Monoclinic CuPbS3 from first principles

This crystal was built from CuGeS3 (P21/m) by replacing Ge by Pb.

VASP relaxed the cell in r2SCAN+rVV10, with PBE PAW potentials (S, Cu, Pb_d), a 500 eV cutoff, Gaussian smearing of 0.1 eV. That geometry also served for the hybrid HSE06 (VASP) and LDA (GPAW). A copy was also relaxed with rev-vdW-DF2 (VASP).

Computing times, on virtual CPUs of a shared Intel Xeon server
Method | k-points | One run
r2SCAN+rVV10 (VASP) | 5×9×3 | not given
rev-vdW-DF2 (VASP) | 5×9×3 | not given
LDA (GPAW) | 5×9×3 | 2.7 min on 4 CPUs
r2SCAN (VASP) | 5×9×3 | not given
MS0 (VASP) | 5×9×3 | not given
HSE06 (VASP) | 6×10×4 | not given
One run is the wall time to compute the 10-atom cell from scratch, at fixed geometry with those k-points, plus any analysis of its bands, orbitals and charges, which differs between methods. HSE06 (VASP) takes its exact exchange from every second k-point along each axis.

An atom moved by 1.6 Å as the cell relaxed, so its bonds may not be those that it was built with. The cell's proportions changed by 48% as it relaxed. The formation energy's elemental references include the S8 molecule. HSE06 tends to make a metal's bands too wide and its moments too large, so a GGA is often nearer to measurement. The density of states is a broadened average over interpolated bands, and can be 20% or more from the value at the Fermi level itself. A review of the runs doubts the density of states, volume per atom and formation energy, as the cell's symmetry or starting geometry may have kept it from a lower structure.

The crystal is monoclinic (P21/m). Its primitive cell in POSCAR format:
CuPbS3
1.0
6.8582 0 -1.4339
0 3.7944 0
-3.5284 0 10.181
S Cu Pb
6 2 2
Direct
0.8145 0.75 0.8331
0.1855 0.25 0.1669
0.6235 0.75 0.9399
0.3765 0.25 0.0601
0.72 0.75 0.4082
0.28 0.25 0.5918
0.1972 0.75 0.053
0.8028 0.25 0.947
0.1132 0.75 0.6789
0.8868 0.25 0.3211

Property | Method and value
Formation energy (eV/atom) | r2SCAN+rVV10 gives −0.202, rev-vdW-DF2 gives −0.167
Volume per atom (Å³) | r2SCAN+rVV10 gives 24.57, rev-vdW-DF2 gives 24.49
Density of states at E_F (states/eV per atom) | r2SCAN+rVV10 gives 0.47, HSE06 gives 0.23, rev-vdW-DF2 gives 0.55, LDA gives 0.53

It has no band gap in r2SCAN+rVV10, and the states at the Fermi level are mainly S p. It has none in HSE06 either.